TaAg5Zn4 (P4/mmm)

TaAg5Zn4 was modelled from TaPd5Zn4 (P4/mmm) by replacing Pd by Ag.

We optimised the atoms and lattice with plane-wave r2SCAN in our DFT code, keeping the symmetry. For comparison we relaxed it with the hybrid HSE06 (our DFT code), PBEsol (our DFT code) and the machine-learned potential MACE-MPA-0.

Computing times, on virtual CPUs of a shared AMD EPYC server
Method | k-points | One run
r2SCAN (our DFT code) | 11×11×2 | 73 s on 1 CPU
PBEsol (our DFT code) | 11×11×2 | 52 s on 1 CPU
r2SCAN-L (VASP) | 11×11×2 | not given
r2SCAN+rVV10 (our DFT code) | 11×11×2 | 60 s on 1 CPU
HSE06 (our DFT code) | 10×10×2 | 2.3 min on 6 CPUs
MACE-MPA-0 | n/a | 1 s on 1 CPU
One run is the wall time to compute the 10-atom cell from scratch, at fixed geometry with those k-points, plus any analysis of its bands, orbitals and charges, which differs between methods.

HSE06 tends to make a metal's bands too wide and its moments too large, so a GGA is often nearer to measurement. The density of states is a broadened average over interpolated bands, and can be 20% or more from the value at the Fermi level itself.

The crystal is tetragonal (P4/mmm). Its primitive cell in POSCAR format:
TaAg5Zn4
1.0
2.8747 0 0
0 2.8747 0
0 0 19.2242
Zn Ag Ta
4 5 1
Direct
0 0 0.207
0 0 0.793
0 0 0.4026
0 0 0.5974
0.5 0.5 0.5
0.5 0.5 0.1111
0.5 0.5 0.8889
0.5 0.5 0.3051
0.5 0.5 0.6949
0 0 0

Property | Method and value
Formation energy (eV/atom) | r2SCAN gives 0.063, HSE06 gives 0.043, PBEsol gives 0.019, MACE-MPA-0 gives 0.040
Volume per atom (Å³) | r2SCAN gives 15.89, HSE06 gives 16.27, PBEsol gives 15.52, MACE-MPA-0 gives 16.33
Bulk modulus (GPa) | r2SCAN gives 117, PBEsol gives 126, MACE-MPA-0 gives 89
Density of states at E_F (states/eV per atom) | r2SCAN gives 0.35, HSE06 gives 0.30, PBEsol gives 0.37
Shear modulus (GPa) | r2SCAN gives 35, PBEsol gives 41, MACE-MPA-0 gives 28
Debye temperature from elasticity (K) | r2SCAN gives 248, PBEsol gives 265, MACE-MPA-0 gives 220
Highest phonon at Γ (cm⁻¹) | PBEsol gives 182, MACE-MPA-0 gives 149

It has no band gap in r2SCAN. It has none in HSE06 either.

At 0 K, PBEsol finds no imaginary vibration at the zone centre. In r2SCAN it is unstable against its elements.